Relaxed structures: MoB3

In MoB3, one B atom in 24 was replaced by C, Al or P. All runs used one cell of 32 atoms, in which the atoms and the lattice relaxed.

MoB3 (R-3m), relaxed in r2SCAN+D3(BJ):
{"group": "R-3m", "cell": {"a": 5.19, "c": 9.309}, "sites": [["B", "18f", 0, 0.3351, 0], ["Mo", "6c", 0, 0, 0.1648]]}

C substituting for B in MoB3 (R-3m), 1 in 24, relaxed in r2SCAN:
32
Lattice="-5.1678 2.9885 -3.1407 5.1678 2.9885 -3.1407 0 -5.9826 -3.1463" pbc="T T T"
Mo -0.007 -0.002 -7.896
B -3.435 -2.988 -6.281
B -1.73 -2.974 -6.262
B -0.863 -1.47 -6.28
B 0.865 -1.491 -6.3
B -3.427 0.011 -6.274
B 1.69 0.003 -6.301
B -1.669 0.055 -6.28
C -0.86 1.491 -6.284
B 0.781 1.491 -6.284
B -1.669 2.928 -6.288
B 1.69 2.979 -6.268
B -0.863 4.453 -6.289
B 0.865 4.474 -6.268
Mo 2.572 -1.51 -4.76
Mo 0.013 -2.988 -4.723
Mo -2.584 -1.473 -4.7
Mo -2.596 1.504 -4.668
Mo 2.584 1.467 -4.727
Mo -0.007 2.985 -4.672
B -0.871 -4.485 -3.175
B 0.874 -4.47 -3.151
B -1.729 -2.998 -3.156
B 1.74 -0.017 -3.154
B 3.438 2.968 -3.166
B -0.854 -1.497 -3.144
B 0.859 -1.497 -3.144
B -1.729 0.004 -3.131
B -0.871 1.491 -3.112
B 0.874 1.476 -3.136
B 1.733 2.982 -3.147
Mo 0.013 -0.006 -1.564

C substituting for B in MoB3 (R-3m), 1 in 24, relaxed in PBEsol:
32
Lattice="-5.1651 2.9888 -3.1041 5.1651 2.9888 -3.1041 0 -5.9806 -3.107" pbc="T T T"
Mo -0.006 0.002 -7.795
B -3.433 -2.986 -6.206
B -1.73 -2.974 -6.189
B -0.863 -1.47 -6.204
B 0.866 -1.49 -6.224
B -3.428 0.009 -6.201
B 1.691 0.003 -6.223
B -1.669 0.052 -6.201
C -0.858 1.493 -6.21
B 0.782 1.493 -6.21
B -1.669 2.933 -6.219
B 1.691 2.983 -6.197
B -0.863 4.456 -6.215
B 0.866 4.476 -6.195
Mo 0.012 -2.986 -4.665
Mo 2.575 -1.506 -4.691
Mo 2.582 1.471 -4.67
Mo -2.583 -1.474 -4.645
Mo -2.59 1.503 -4.624
Mo -0.006 2.984 -4.624
B -0.871 -4.482 -3.135
B 0.873 -4.468 -3.112
B -1.727 -2.998 -3.117
B -0.853 -1.496 -3.106
B 0.856 -1.496 -3.106
B -1.727 0.006 -3.094
B 1.738 -0.012 -3.114
B -0.871 1.49 -3.076
B 0.873 1.477 -3.099
B 1.732 2.983 -3.109
B 3.435 2.971 -3.126
Mo 0.012 -0.005 -1.546

C substituting for B in MoB3 (R-3m), 1 in 24, relaxed in r2SCAN+D3(BJ):
32
Lattice="-5.1535 2.9803 -3.1253 5.1535 2.9803 -3.1253 0 -5.966 -3.1306" pbc="T T T"
Mo -0.007 -0.002 -7.856
B -3.425 -2.98 -6.25
B 0.863 -1.487 -6.268
B 1.686 0.003 -6.269
C -0.856 1.487 -6.253
B 0.78 1.487 -6.253
B -1.664 2.922 -6.258
B -0.861 4.441 -6.258
B -1.726 -2.966 -6.232
B -0.861 -1.466 -6.248
B -3.419 0.009 -6.243
B -1.664 0.053 -6.248
B 1.686 2.972 -6.238
B 0.863 4.462 -6.238
Mo 0.013 -2.98 -4.7
Mo -2.577 -1.469 -4.677
Mo 2.566 -1.505 -4.732
Mo 2.577 1.464 -4.704
Mo -0.007 2.977 -4.65
Mo -2.588 1.5 -4.649
B -0.869 -4.472 -3.158
B 0.872 -4.457 -3.135
B -1.723 -2.991 -3.14
B -0.851 -1.493 -3.128
B 0.856 -1.493 -3.128
B -1.723 0.005 -3.116
B 1.734 -0.015 -3.138
B -0.869 1.486 -3.098
B 0.872 1.471 -3.121
B 1.728 2.974 -3.131
B 3.427 2.961 -3.149
Mo 0.013 -0.006 -1.556

C substituting for B in MoB3 (R-3m), 1 in 24, relaxed in HSE06:
32
Lattice="-5.1557 2.9822 -3.1082 5.1557 2.9822 -3.1082 0 -5.9687 -3.1124" pbc="T T T"
Mo -0.009 0.001 -7.806
B -3.429 -2.981 -6.214
B -1.726 -2.968 -6.196
B -0.86 -1.469 -6.213
B 0.863 -1.489 -6.233
B -3.421 0.011 -6.208
B 1.688 0.003 -6.233
B -1.666 0.052 -6.214
C -0.858 1.489 -6.219
B 0.782 1.489 -6.219
B -1.666 2.925 -6.223
B 1.688 2.975 -6.204
B -0.86 4.447 -6.224
B 0.863 4.467 -6.204
Mo 0.013 -2.981 -4.672
Mo -2.577 -1.47 -4.653
Mo 2.57 -1.506 -4.703
Mo 2.578 1.466 -4.676
Mo -2.586 1.502 -4.626
Mo -0.009 2.976 -4.631
B -0.869 -4.475 -3.141
B 0.872 -4.461 -3.117
B -1.724 -2.991 -3.123
B -0.853 -1.493 -3.11
B 0.857 -1.493 -3.11
B -1.724 0.004 -3.098
B 1.734 -0.015 -3.121
B -0.869 1.488 -3.08
B 0.872 1.475 -3.104
B 1.727 2.977 -3.114
B 3.43 2.964 -3.133
Mo 0.013 -0.006 -1.549

Al substituting for B in MoB3 (R-3m), 1 in 24, relaxed in r2SCAN:
32
Lattice="-5.3304 3.0167 -3.1092 5.3304 3.0167 -3.1092 0 -6.0783 -3.1531" pbc="T T T"
Mo 0.065 -0.108 -7.877
B -1.936 -0.193 -6.366
B -0.879 -1.535 -6.261
B 1.833 -0.056 -6.257
B 1.795 -3.063 -6.232
B 3.549 -3.047 -6.239
B 0.9 -1.525 -6.235
B 4.443 -1.547 -6.21
B 3.574 -0.046 -6.232
Al -0.791 1.486 -6.24
B 1.141 1.486 -6.24
B -0.879 4.507 -6.22
Mo -0.039 -3.057 -4.719
Mo -2.64 -1.568 -4.721
Mo 2.597 -1.529 -4.677
Mo -2.733 1.484 -4.694
Mo 2.69 1.523 -4.651
Mo 0.065 3.08 -4.603
B 0.866 -4.577 -3.151
B -0.887 1.502 -3.162
B 1.707 -3.073 -3.143
B -0.894 -1.531 -3.131
B 0.854 -1.531 -3.131
B -3.498 0.011 -3.115
B -1.756 0.001 -3.14
B 1.707 0.011 -3.119
B -4.43 1.48 -3.137
B 0.866 1.516 -3.111
B -3.535 3.018 -3.14
B -1.781 3.002 -3.132
B 3.394 0.148 -3.006
Mo -0.039 -0.004 -1.543

Al substituting for B in MoB3 (R-3m), 1 in 24, relaxed in PBEsol:
32
Lattice="-5.3288 3.0124 -3.0743 5.3288 3.0124 -3.0743 0 -6.0715 -3.1195" pbc="T T T"
Mo 0.068 -0.111 -7.79
B -1.937 -0.198 -6.314
B 1.796 -3.061 -6.161
B 3.548 -3.047 -6.168
B -0.876 -1.532 -6.192
B 0.9 -1.524 -6.163
B 1.832 -0.059 -6.19
B 3.572 -0.048 -6.16
Al -0.79 1.483 -6.171
B 1.138 1.483 -6.171
B -0.876 4.498 -6.151
B 4.442 -1.546 -6.139
Mo -0.04 -3.056 -4.663
Mo -2.638 -1.565 -4.67
Mo 2.595 -1.529 -4.628
Mo -2.734 1.482 -4.64
Mo 2.69 1.518 -4.598
Mo 0.068 3.076 -4.553
B 0.866 -4.571 -3.117
B 1.705 -3.068 -3.108
B -0.893 -1.53 -3.097
B 0.851 -1.53 -3.097
B -3.497 0.012 -3.079
B -1.756 0.001 -3.108
B 1.705 0.009 -3.086
B -4.429 1.477 -3.105
B -0.887 1.499 -3.13
B 0.866 1.512 -3.077
B -3.532 3.014 -3.107
B -1.781 3 -3.101
B 3.392 0.151 -2.954
Mo -0.04 -0.003 -1.53

Al substituting for B in MoB3 (R-3m), 1 in 24, relaxed in r2SCAN+D3(BJ):
32
Lattice="-5.3146 3.008 -3.0948 5.3146 3.008 -3.0948 0 -6.0594 -3.137" pbc="T T T"
Mo 0.065 -0.106 -7.839
B -1.93 -0.191 -6.337
B 1.791 -3.053 -6.201
B 3.538 -3.037 -6.208
B -0.876 -1.528 -6.23
B 0.898 -1.519 -6.204
B 4.43 -1.54 -6.178
B 1.826 -0.056 -6.227
B 3.564 -0.045 -6.201
Al -0.788 1.482 -6.211
B 1.135 1.482 -6.211
B -0.876 4.493 -6.191
Mo -0.039 -3.048 -4.696
Mo -2.632 -1.563 -4.696
Mo 2.59 -1.523 -4.654
Mo -2.724 1.48 -4.673
Mo 2.682 1.519 -4.63
Mo 0.065 3.07 -4.583
B 0.864 -4.562 -3.135
B 1.702 -3.063 -3.127
B -0.89 -1.526 -3.116
B 0.85 -1.526 -3.116
B -3.488 0.012 -3.1
B -1.751 0.002 -3.126
B 1.702 0.012 -3.105
B -4.417 1.476 -3.123
B -0.885 1.497 -3.149
B 0.864 1.511 -3.097
B -3.524 3.01 -3.126
B -1.777 2.993 -3.119
B 3.385 0.148 -2.989
Mo -0.039 -0.003 -1.536

Al substituting for B in MoB3 (R-3m), 1 in 24, relaxed in HSE06:
32
Lattice="-5.3184 3.0093 -3.08 5.3184 3.0093 -3.08 0 -6.061 -3.1211" pbc="T T T"
Mo 0.067 -0.105 -7.8
B -1.934 -0.189 -6.308
B 1.792 -3.054 -6.169
B 3.544 -3.039 -6.175
B -0.874 -1.528 -6.198
B 0.896 -1.52 -6.172
B 1.83 -0.054 -6.196
B 3.564 -0.043 -6.17
Al -0.789 1.483 -6.181
B 1.135 1.483 -6.181
B -0.874 4.495 -6.163
B 4.435 -1.542 -6.148
Mo -0.04 -3.048 -4.671
Mo -2.637 -1.563 -4.675
Mo -2.727 1.48 -4.65
Mo 2.592 -1.522 -4.631
Mo 2.682 1.52 -4.606
Mo 0.067 3.072 -4.562
B 0.862 -4.563 -3.118
B 1.704 -3.063 -3.112
B -0.892 -1.526 -3.101
B 0.852 -1.526 -3.101
B -3.488 0.012 -3.085
B -1.754 0.001 -3.111
B 1.704 0.011 -3.089
B -4.422 1.477 -3.11
B -0.884 1.499 -3.133
B 0.862 1.512 -3.083
B -3.527 3.011 -3.112
B -1.775 2.996 -3.107
B 3.384 0.146 -2.973
Mo -0.04 -0.004 -1.53

P substituting for B in MoB3 (R-3m), 1 in 24, relaxed in r2SCAN:
32
Lattice="-5.2603 3.0172 -3.1389 5.2603 3.0172 -3.1389 0 -6.0584 -3.1618" pbc="T T T"
Mo 0.023 -0.052 -7.917
B -1.829 -0.122 -6.361
B -1.761 -3.05 -6.275
B 1.766 -3.043 -6.291
B -0.872 -1.537 -6.303
B 0.878 -1.511 -6.302
B 1.774 -0.034 -6.323
P -0.841 1.497 -6.289
B 1.013 1.497 -6.289
B 1.774 3.027 -6.255
B -0.872 4.531 -6.275
B 0.878 4.504 -6.276
Mo 2.586 -1.522 -4.794
Mo -0.002 -3.034 -4.727
Mo -2.616 -1.532 -4.742
Mo 2.644 1.508 -4.697
Mo 0.023 3.045 -4.661
Mo -2.674 1.498 -4.646
B -0.883 -4.545 -3.182
B 0.875 -4.548 -3.167
B -1.74 -3.042 -3.156
B -0.871 -1.521 -3.15
B 0.865 -1.521 -3.15
B 1.719 -0.002 -3.157
B 3.499 3.026 -3.165
B 1.719 -3.039 -3.144
B -1.74 0 -3.145
B 3.431 0.098 -3.079
B -0.883 1.503 -3.118
B 0.875 1.507 -3.134
B -3.494 3.019 -3.148
Mo -0.002 -0.008 -1.574

P substituting for B in MoB3 (R-3m), 1 in 24, relaxed in PBEsol:
32
Lattice="-5.261 3.0163 -3.0995 5.261 3.0163 -3.0995 0 -6.0553 -3.121" pbc="T T T"
Mo 0.027 -0.052 -7.813
B -1.831 -0.124 -6.284
B -1.762 -3.048 -6.2
B 1.767 -3.04 -6.207
B -0.871 -1.535 -6.222
B 0.88 -1.51 -6.218
B 1.775 -0.036 -6.24
P -0.836 1.497 -6.21
B 1.015 1.497 -6.21
B -0.871 4.529 -6.197
B 0.88 4.503 -6.202
Mo -0.005 -3.033 -4.665
Mo -2.617 -1.532 -4.682
Mo 2.586 -1.518 -4.715
Mo -2.675 1.495 -4.605
Mo 2.644 1.509 -4.638
Mo 0.027 3.046 -4.606
B -0.884 -4.542 -3.137
B 0.875 -4.546 -3.126
B -1.74 -3.042 -3.112
B 1.716 -3.04 -3.104
B -0.872 -1.519 -3.11
B 0.859 -1.519 -3.11
B -3.486 0.013 -3.08
B -1.74 0.003 -3.108
B 1.716 0.001 -3.117
B -0.884 1.503 -3.084
B 0.875 1.507 -3.094
B -3.494 3.017 -3.113
B 3.499 3.026 -3.12
B 3.43 0.101 -3.036
Mo -0.005 -0.006 -1.556

P substituting for B in MoB3 (R-3m), 1 in 24, relaxed in r2SCAN+D3(BJ):
32
Lattice="-5.2459 3.0085 -3.1221 5.2459 3.0085 -3.1221 0 -6.0403 -3.1444" pbc="T T T"
Mo 0.024 -0.052 -7.873
B 1.762 -3.033 -6.255
B -0.87 -1.532 -6.269
B 0.877 -1.506 -6.266
B -1.824 -0.123 -6.328
B 1.769 -0.035 -6.288
P -0.836 1.493 -6.255
B 1.01 1.493 -6.255
B -1.757 -3.042 -6.243
B -0.87 4.517 -6.242
B 0.877 4.491 -6.245
Mo 2.579 -1.516 -4.758
Mo -0.004 -3.025 -4.701
Mo -2.609 -1.528 -4.716
Mo 2.637 1.504 -4.673
Mo -2.667 1.492 -4.631
Mo 0.024 3.037 -4.637
B -0.881 -4.531 -3.163
B 0.873 -4.535 -3.149
B -1.735 -3.034 -3.136
B 1.713 -3.032 -3.127
B -0.868 -1.516 -3.133
B 0.859 -1.516 -3.133
B -3.477 0.012 -3.101
B -1.735 0.002 -3.13
B 1.713 0 -3.14
B 3.422 0.099 -3.061
B -0.881 1.499 -3.104
B 0.873 1.503 -3.117
B -3.484 3.01 -3.133
B 3.489 3.018 -3.146
Mo -0.004 -0.007 -1.566

P substituting for B in MoB3 (R-3m), 1 in 24, relaxed in HSE06:
32
Lattice="-5.2508 3.0114 -3.1042 5.2508 3.0114 -3.1042 0 -6.045 -3.1253" pbc="T T T"
Mo 0.025 -0.051 -7.818
B -1.827 -0.121 -6.291
B 1.773 -0.034 -6.251
B -1.756 -3.044 -6.206
B 1.762 -3.035 -6.217
B -0.868 -1.534 -6.23
B 0.877 -1.509 -6.227
P -0.837 1.495 -6.219
B 1.013 1.495 -6.219
B -0.868 4.523 -6.208
B 0.877 4.498 -6.211
Mo -0.004 -3.028 -4.668
Mo -2.612 -1.53 -4.694
Mo 2.582 -1.517 -4.731
Mo -2.668 1.494 -4.603
Mo 2.638 1.508 -4.64
Mo 0.025 3.04 -4.62
B -0.882 -4.536 -3.143
B 0.873 -4.54 -3.131
B -1.737 -3.034 -3.117
B 1.714 -3.033 -3.107
B -0.872 -1.517 -3.115
B 0.86 -1.517 -3.115
B -3.478 0.011 -3.083
B -1.737 0.001 -3.112
B 1.714 -0.001 -3.122
B -0.882 1.502 -3.086
B 0.873 1.506 -3.099
B -3.489 3.013 -3.116
B 3.494 3.021 -3.128
B 3.424 0.099 -3.042
Mo -0.004 -0.006 -1.561
